Tetragonal RuCo2Si6 from first principles

The starting structure is that of CoSi2 (Fm-3m), with 1/3 of the Co replaced by Ru in one ordered arrangement.

Method
PBEsol: plane-wave DFT (GPAW), gave the structure
PET-OMat-S: machine-learned potential, relaxed for itself
RPBE: plane-wave DFT (VASP), relaxed for itself

Computing times, on virtual CPUs of a shared server
Method | k-points | One run
PBEsol (GPAW) | 9×9×9 | 3.2 min on 8 CPUs
RPBE (VASP) | 9×9×9 | not given
rSCAN (VASP) | 9×9×9 | not given
PET-OMat-S | n/a | under 1 s on 1 CPU
One run is the wall time to compute the 9-atom cell from scratch, at fixed geometry with those k-points, plus any analysis of its bands, orbitals and charges, which differs between methods.

A machine-learned potential finds that this structure, once disturbed, distorts and gains at least 37 meV per atom. The density of states is a broadened average over interpolated bands, and can be 20% or more from the value at the Fermi level itself. The properties listed below are for a state with no moment on Co.

Properties
Property | Method and value
Formation energy (eV/atom) | PBEsol gives −0.477, PET-OMat-S gives −0.381, RPBE gives −0.360
Volume per atom (Å³) | PBEsol gives 13.30, PET-OMat-S gives 13.65, RPBE gives 13.73
Bulk modulus (GPa) | PET-OMat-S gives 158
Density of states at E_F (states/eV per atom) | PBEsol gives 0.40, RPBE gives 0.43

It has no band gap in PBEsol, and the states at the Fermi level are mainly Co d, Ru d and Si p.

Stability
At 0 K, PET-OMat-S finds it unstable, with imaginary vibration in a supercell of 36 atoms (down to 158i cm⁻¹).

Structure
The crystal is tetragonal (I4/mmm). Its primitive cell in JSON:
{"lattice_angstrom": [[0.0, -3.7528, 0.0], [-3.7528, 0.0, 0.0], [1.8764, -1.8764, -8.5007]], "species": ["Si", "Si", "Si", "Si", "Si", "Si", "Co", "Co", "Ru"], "fractional": [[0.9072, 0.5928, 0.1857], [0.75, 0.75, 0.5], [0.5928, 0.9072, 0.8143], [0.4072, 0.0928, 0.1857], [0.25, 0.25, 0.5], [0.0928, 0.4072, 0.8143], [0.1705, 0.8295, 0.659], [0.8295, 0.1705, 0.341], [0.5, 0.5, 0.0]]}